Relaxed structures: CoSi2

Biaxial strain was applied to CoSi2 in the (110) plane. Positive strain is tensile. The atoms and the rest of the lattice relaxed, so that the only stress is the imposed one.

CoSi2 (Fm-3m), relaxed in LDA (VASP):
{"group": "Fm-3m", "cell": {"a": 5.286}, "sites": [["Co", "4a", 0, 0, 0], ["Si", "8c", 0.25, 0.25, 0.25]]}

CoSi2 (Fm-3m), -1.6% biaxial strain in the (110) plane, relaxed in LDA (VASP):
{"group": "Immm", "cell": {"a": 3.678, "b": 3.787, "c": 5.202}, "sites": [["Co", "2a", 0, 0, 0], ["Si", "4j", 0, 0.5, 0.2462]]}

CoSi2 (Fm-3m), -0.8% biaxial strain in the (110) plane, relaxed in LDA (VASP):
{"group": "Immm", "cell": {"a": 3.708, "b": 3.763, "c": 5.244}, "sites": [["Co", "2a", 0, 0, 0], ["Si", "4j", 0, 0.5, 0.248]]}

CoSi2 (Fm-3m), +0.8% biaxial strain in the (110) plane, relaxed in LDA (VASP):
{"group": "Immm", "cell": {"a": 3.711, "b": 3.768, "c": 5.329}, "sites": [["Co", "2a", 0, 0, 0], ["Si", "4j", 0, 0.5, 0.2478]]}

CoSi2 (Fm-3m), +1.6% biaxial strain in the (110) plane, relaxed in LDA (VASP):
{"group": "Immm", "cell": {"a": 3.681, "b": 3.798, "c": 5.371}, "sites": [["Co", "2a", 0, 0, 0], ["Si", "4j", 0, 0.5, 0.2453]]}

CoSi2 (Fm-3m), +1.6% biaxial strain in the (110) plane, relaxed in PBEsol (GPAW):
{"group": "Immm", "cell": {"a": 3.708, "b": 3.827, "c": 5.412}, "sites": [["Co", "2a", 0, 0, 0], ["Si", "4j", 0, 0.5, 0.2451]]}

CoSi2 (Fm-3m), +1.6% biaxial strain in the (110) plane, relaxed in r2SCAN (VASP):
{"group": "Immm", "cell": {"a": 3.702, "b": 3.817, "c": 5.398}, "sites": [["Co", "2a", 0, 0, 0], ["Si", "4j", 0, 0.5, 0.2452]]}

CoSi2 (Fm-3m), +1.6% biaxial strain in the (110) plane, other dimensions held, relaxed in LDA (VASP):
{"group": "Immm", "cell": {"a": 3.738, "b": 3.798, "c": 5.371}, "sites": [["Co", "2a", 0, 0, 0], ["Si", "4j", 0, 0.5, 0.2477]]}
